Computed properties of Hf5Ir (C2/m)

Hf5Ir was derived from Ta5Ir (C2/m) by replacing Ta by Hf.

Our DFT code relaxed the cell in r2SCAN, with our DFT code's soft PAW datasets, plane waves to 500 eV, Gaussian smearing of 0.1 eV. A copy was also relaxed with the hybrid HSE06 (our DFT code), PBEsol (our DFT code) and the machine-learned potential PET-MAD-S 1.6.

Computing times, on virtual CPUs of a shared AMD EPYC server
Method | k-points | One run
r2SCAN (our DFT code) | 12×12×6 | 97 s on 2 CPUs
PBEsol (our DFT code) | 12×12×6 | 2.1 min on 1 CPU
OFR2 (VASP) | 12×12×6 | not given
r2SCAN+D3(BJ)-ATM+SOC (our DFT code) | 12×12×6 | 3.7 min on 6 CPUs
HSE06 (our DFT code) | 10×10×5 | 63 s on 12 CPUs
HISS (our DFT code) | 10×10×5 | 63 s on 12 CPUs
PET-MAD-S 1.6 | n/a | under 1 s on 1 CPU
One run is the wall time to compute the 6-atom cell from scratch, at fixed geometry with those k-points, plus any analysis of its bands, orbitals and charges, which differs between methods.

HSE06 tends to make a metal's bands too wide and its moments too large, so a GGA is often nearer to measurement. The density of states is a broadened average over interpolated bands, and can be 20% or more from the value at the Fermi level itself.

The crystal is monoclinic (C2/m). Its primitive cell in extended XYZ format, in Å:
6
Lattice="5.4091 -1.653 -0.1432 5.4091 1.653 -0.1432 -2.3611 0 6.957" pbc="T T T"
Hf 0 0 0
Hf 3.108 0 1.176
Hf 5.349 0 5.495
Hf 2.341 0 4.369
Hf 6.116 0 2.302
Ir -1.181 0 3.479

Property | Method and value
Formation energy (eV/atom) | r2SCAN gives −0.315, HSE06 gives −0.309, PBEsol gives −0.290, PET-MAD-S 1.6 gives −0.330
Volume per atom (Å³) | r2SCAN gives 20.55, HSE06 gives 20.92, PBEsol gives 19.85, PET-MAD-S 1.6 gives 20.40
Bulk modulus (GPa) | r2SCAN gives 119, PBEsol gives 127, PET-MAD-S 1.6 gives 109
Density of states at E_F (states/eV per atom) | r2SCAN gives 0.99, HSE06 gives 0.72, PBEsol gives 1.09
Shear modulus (GPa) | r2SCAN gives 59, PBEsol gives 59, PET-MAD-S 1.6 gives 51
Debye temperature from elasticity (K) | r2SCAN gives 244, PBEsol gives 243, PET-MAD-S 1.6 gives 226
Highest phonon at Γ (cm⁻¹) | PBEsol gives 156, PET-MAD-S 1.6 gives 162

It has no band gap in r2SCAN, and the states at the Fermi level are mainly Hf d. It has none in HSE06 or HISS either.

At 0 K, PBEsol finds no imaginary vibration at the zone centre, though PET-MAD-S 1.6 finds a vibration that is very soft or unstable.